Computed properties of HfNi4Zn (F-43m)

This crystal was modelled from HfCu4Zn (F-43m) by replacing Cu by Li, then replacing Li by Ni.

How was it computed?
VASP relaxed the cell in r2SCAN, with PBE PAW potentials (Ni, Zn, Hf_pv), a 520 eV cutoff, Gaussian smearing of 0.1 eV. A copy was also relaxed with the machine-learned potential PET-OMat-S.

Computing times, on virtual CPUs of a shared Intel Xeon server
Method | k-points | One run
r2SCAN (VASP) | 9×9×9 | not given
PET-OMat-S | n/a | under 1 s on 1 CPU
PBEsol+DMFT (w2dynamics) | 16×16×16 | 6.1 min on 8 CPUs
One run is the wall time to compute the 6-atom cell from scratch, at fixed geometry with those k-points, plus any analysis of its bands, orbitals and charges, which differs between methods. DMFT's k-points and times are for primitive cells, which can have fewer atoms, and one run covers its bands and all the iterations of its loop.

The properties listed below are for a state with no moment on Ni. The density of states is a broadened average over interpolated bands, and can be 20% or more from the value at the Fermi level itself.

Where are the atoms?
The crystal is cubic (F-43m). Its primitive cell in extended XYZ format, in Å:
6
Lattice="-2.3623 3.3408 2.3623 0 0 4.7247 2.3623 3.3408 2.3623" pbc="T T T"
Ni 0 2.511 5.898
Ni 1.173 4.171 4.725
Ni 0 2.511 3.551
Ni -1.173 4.171 4.725
Zn 0 5.011 7.087
Hf 0 0 0

What does the calculation predict?
Method | Formation energy (eV/atom) | Volume per atom (Å³) | Bulk modulus (GPa) | Density of states at E_F (states/eV per atom)
r2SCAN | −0.408 | 12.43 | n/a | 0.66
PET-OMat-S | −0.426 | 12.74 | 167 | n/a

It has no band gap in r2SCAN, and the states at the Fermi level are mainly Ni d. Dynamical mean-field theory (PBEsol+DMFT in w2dynamics; U = 8.5 eV and J = 0.93 eV on Ni d) describes the paramagnet at 600 K. Such results depend on U and J. The paramagnet is a Fermi liquid. It has a mass enhancement of 1.4 and no large unscreened d moment.

What is known of its stability?
At 0 K, PET-OMat-S finds no imaginary vibration in a supercell of 48 atoms.